Computed properties of RuIrAgPt (Pmm2)

This crystal was derived from RuIrRhPt (Pmm2) by replacing Rh by Ag.

How was it computed?
The geometry is from r2SCAN (our DFT code, 500 eV cutoff) under symmetry constraints. Values from PBEsol (our DFT code) follow a separate relaxation.

Computing times, on virtual CPUs of a shared AMD EPYC server
Method | k-points | One run
r2SCAN (our DFT code) | 13×9×7 | 65 s on 1 CPU
PBEsol (our DFT code) | 13×9×7 | 32 s on 1 CPU
rSCAN (VASP) | 13×9×7 | not given
HSE06 (our DFT code) | 11×7×6 | 50 s on 4 CPUs
HSE12s+SOC (our DFT code) | 11×7×6 | 2.9 min on 12 CPUs
One run is the wall time to compute the 4-atom cell from scratch, at fixed geometry with those k-points, plus any analysis of its bands, orbitals and charges, which differs between methods.

The plasma energy is the unscreened one, from the bands' slopes on the Fermi surface, which was sampled on a fine grid of its own, and not on the k-mesh. It is not the plasmon's energy, which is shifted by transitions between bands. Among metals that have been measured, Drude fits to optical data mostly come within 10% of such values for simple and noble metals. They are up to about 40% lower for transition metals and their compounds, and lower still for strongly correlated ones. The mean over directions is a root mean square. Spin-orbit coupling can matter with Ir and Pt: in tests on metals with 5d elements, it lowered the plasma energy by 5% typically and 17% at most. The resistivity is only the part that phonons cause in a perfect, ordered crystal, by the Boltzmann equation with harmonic phonons and no thermal expansion. In tests, half of 74 compounds measured 1.1 to 2 times r2SCAN's value, or 1.2 to 2.1 times PBEsol's, in part from their defects. A quarter measured more, carbides often several times as much, and a few about a third less than was computed. Spin-orbit coupling is left out, and can matter with Ir or Pt: in tests with Ta, W, Re, Ir and Pt, leaving it out put the resistivity 4 to 36% low. The mean over directions is the inverse of the mean conductivity, and is near a polycrystal's value.

Where are the atoms?
The crystal is orthorhombic, Pmm2 (No. 25), with a = 2.744 Å, b = 3.836 Å, c = 5.710 Å. Its sites are Ru 1a (0, 0, 0.977); Ag 1d (1/2, 1/2, 0.255); Ir 1d (1/2, 1/2, 0.775); Pt 1a (0, 0, 0.511).

What does the calculation predict?
Property | Method and value
Formation energy (eV/atom) | r2SCAN gives 0.208, PBEsol gives 0.205
Volume per atom (Å³) | r2SCAN gives 15.03, PBEsol gives 14.72
Resistivity from phonons at 300 K (mean over directions), in μΩ cm | r2SCAN gives 17.6, PBEsol gives 15.3
Drude plasma energy (mean over directions), in eV | r2SCAN gives 5.32, PBEsol gives 5.31

It has no band gap in r2SCAN, and the states at the Fermi level are mainly Ru d and Ir d. It has none in HSE06 or HSE12s+SOC either.

What is known of its stability?
At 0 K, r2SCAN finds no imaginary vibration in a supercell of 160 atoms. In r2SCAN it is unstable against its elements.